Relaxed structures: Ge7Si5

Shear strain was applied to Ge7Si5 between [001] and [010]. The strain is the decrease of the right angle between them, in hundredths of a radian. Indices refer to the conventional cell of the ordered crystal (Cm). On the hexagonal axes of the simpler crystal in which Si and Ge aren't told apart, [001] is of the type <10-11> and [010] is of the type <11-20>. Only the atoms relaxed in the strained cells.

Ge7Si5 (Cm), relaxed in PBEsol (GPAW):
{"group": "Cm", "cell": {"a": 14.637, "b": 3.933, "c": 9.393, "beta": 106.01}, "sites": [["Ge", "2a", 0.1305, 0.5, 0.7038], ["Ge", "2a", 0.255, 0.5, 0.5729], ["Ge", "2a", 0.2957, 0, 0.0331], ["Ge", "2a", 0.3669, 0, 0.3011], ["Ge", "2a", 0.4116, 0.5, 0.7543], ["Ge", "2a", 0.4256, 0, 0.9128], ["Ge", "2a", 0.4687, 0.5, 0.3678], ["Si", "2a", 0.0355, 0, 0.631], ["Si", "2a", 0.0788, 0.5, 0.0941], ["Si", "2a", 0.0924, 0, 0.2407], ["Si", "2a", 0.1987, 0.5, 0.9674], ["Si", "2a", 0.2406, 0, 0.4211]]}

Ge7Si5 (Cm), +1.5% shear strain between [001] and [010], relaxed in PBEsol (GPAW):
12
Lattice="-0.0295 -3.9329 0 -2.0045 1.9513 -7.0347 9.3934 0.0705 -0.0001" pbc="T T T"
Ge 1.547 -1.953 -6.595
Ge 6.856 0.045 -5.988
Ge 5.408 -1.919 -5.791
Ge 1.346 0.014 -5.162
Ge -0.883 -0.007 -4.16
Ge 4.337 -1.944 -3.588
Si 2.984 0.025 -3.385
Si 8.27 -1.903 -2.796
Ge 6.069 -1.921 -1.836
Si 1.888 0.008 -1.3
Si 0.551 -1.958 -1.109
Si 5.783 0.046 -0.5

Ge7Si5 (Cm), +3% shear strain between [001] and [010], relaxed in PBEsol (GPAW):
12
Lattice="-0.059 -3.9329 0 -1.9897 1.9362 -7.0347 9.3934 0.1409 -0.0001" pbc="T T T"
Ge 1.532 -1.939 -6.594
Ge 6.857 0.089 -5.989
Ge 5.393 -1.871 -5.792
Ge 1.346 0.028 -5.161
Ge -0.883 -0.015 -4.159
Ge 4.323 -1.922 -3.588
Si 2.984 0.05 -3.384
Si 8.255 -1.84 -2.795
Ge 6.054 -1.876 -1.836
Si 1.889 0.015 -1.301
Si 0.537 -1.948 -1.11
Si 5.782 0.092 -0.5

Ge7Si5 (Cm), +4.5% shear strain between [001] and [010], relaxed in PBEsol (GPAW):
12
Lattice="-0.0885 -3.9329 0 -1.975 1.921 -7.0347 9.3934 0.2114 -0.0001" pbc="T T T"
Ge 1.517 -1.928 -6.594
Ge 6.857 0.134 -5.989
Ge 5.377 -1.823 -5.791
Ge 1.347 0.039 -5.161
Ge -0.883 -0.023 -4.16
Ge 4.308 -1.897 -3.588
Si 2.984 0.077 -3.383
Si 8.241 -1.777 -2.795
Ge 6.039 -1.831 -1.836
Si 1.889 0.025 -1.301
Si 0.521 -1.937 -1.109
Si 5.782 0.138 -0.5
